Relaxed structures: FePt2Ga

A uniaxial stress strained FePt2Ga along [001]. Positive strain is tensile. The atoms and the rest of the lattice relaxed, so that the only stress is the imposed one.

FePt2Ga (I4/mmm), spin-polarized, relaxed in WC (GPAW):
{"group": "I4/mmm", "cell": {"a": 3.916, "c": 7.357}, "sites": [["Fe", "2a", 0, 0, 0], ["Ga", "2b", 0, 0, 0.5], ["Pt", "4d", 0, 0.5, 0.25]]}

FePt2Ga (I4/mmm), -2% uniaxial strain along [001], spin-polarized, relaxed in PBEsol (VASP):
{"group": "I4/mmm", "cell": {"a": 3.929, "c": 7.179}, "sites": [["Fe", "2a", 0, 0, 0], ["Ga", "2b", 0, 0, 0.5], ["Pt", "4d", 0, 0.5, 0.25]]}

FePt2Ga (I4/mmm), -2% uniaxial strain along [001], spin-polarized, relaxed in WC (GPAW):
{"group": "I4/mmm", "cell": {"a": 3.946, "c": 7.21}, "sites": [["Fe", "2a", 0, 0, 0], ["Ga", "2b", 0, 0, 0.5], ["Pt", "4d", 0, 0.5, 0.25]]}

FePt2Ga (I4/mmm), -1% uniaxial strain along [001], spin-polarized, relaxed in PBEsol (VASP):
{"group": "I4/mmm", "cell": {"a": 3.914, "c": 7.253}, "sites": [["Fe", "2a", 0, 0, 0], ["Ga", "2b", 0, 0, 0.5], ["Pt", "4d", 0, 0.5, 0.25]]}

FePt2Ga (I4/mmm), -1% uniaxial strain along [001], spin-polarized, relaxed in WC (GPAW):
{"group": "I4/mmm", "cell": {"a": 3.931, "c": 7.283}, "sites": [["Fe", "2a", 0, 0, 0], ["Ga", "2b", 0, 0, 0.5], ["Pt", "4d", 0, 0.5, 0.25]]}

FePt2Ga (I4/mmm), +1% uniaxial strain along [001], spin-polarized, relaxed in PBEsol (VASP) (doubtful: differences from other cells or methods may come from unequal k-meshes, smearings or other settings):
{"group": "I4/mmm", "cell": {"a": 3.887, "c": 7.399}, "sites": [["Fe", "2a", 0, 0, 0], ["Ga", "2b", 0, 0, 0.5], ["Pt", "4d", 0, 0.5, 0.25]]}

FePt2Ga (I4/mmm), +1% uniaxial strain along [001], spin-polarized, relaxed in WC (GPAW):
{"group": "I4/mmm", "cell": {"a": 3.903, "c": 7.43}, "sites": [["Fe", "2a", 0, 0, 0], ["Ga", "2b", 0, 0, 0.5], ["Pt", "4d", 0, 0.5, 0.25]]}

FePt2Ga (I4/mmm), +2% uniaxial strain along [001], spin-polarized, relaxed in PBEsol (VASP) (doubtful: differences from other cells or methods may come from unequal k-meshes, smearings or other settings):
{"group": "I4/mmm", "cell": {"a": 3.874, "c": 7.473}, "sites": [["Fe", "2a", 0, 0, 0], ["Ga", "2b", 0, 0, 0.5], ["Pt", "4d", 0, 0.5, 0.25]]}

FePt2Ga (I4/mmm), +2% uniaxial strain along [001], spin-polarized, relaxed in WC (GPAW):
{"group": "I4/mmm", "cell": {"a": 3.889, "c": 7.504}, "sites": [["Fe", "2a", 0, 0, 0], ["Ga", "2b", 0, 0, 0.5], ["Pt", "4d", 0, 0.5, 0.25]]}

FePt2Ga (I4/mmm), +2% uniaxial strain along [001], other dimensions held, spin-polarized, relaxed in PBEsol (VASP):
{"group": "I4/mmm", "cell": {"a": 3.9, "c": 7.473}, "sites": [["Fe", "2a", 0, 0, 0], ["Ga", "2b", 0, 0, 0.5], ["Pt", "4d", 0, 0.5, 0.25]]}

FePt2Ga (I4/mmm), +2% uniaxial strain along [001], other dimensions held, spin-polarized, relaxed in WC (GPAW):
{"group": "I4/mmm", "cell": {"a": 3.916, "c": 7.504}, "sites": [["Fe", "2a", 0, 0, 0], ["Ga", "2b", 0, 0, 0.5], ["Pt", "4d", 0, 0.5, 0.25]]}
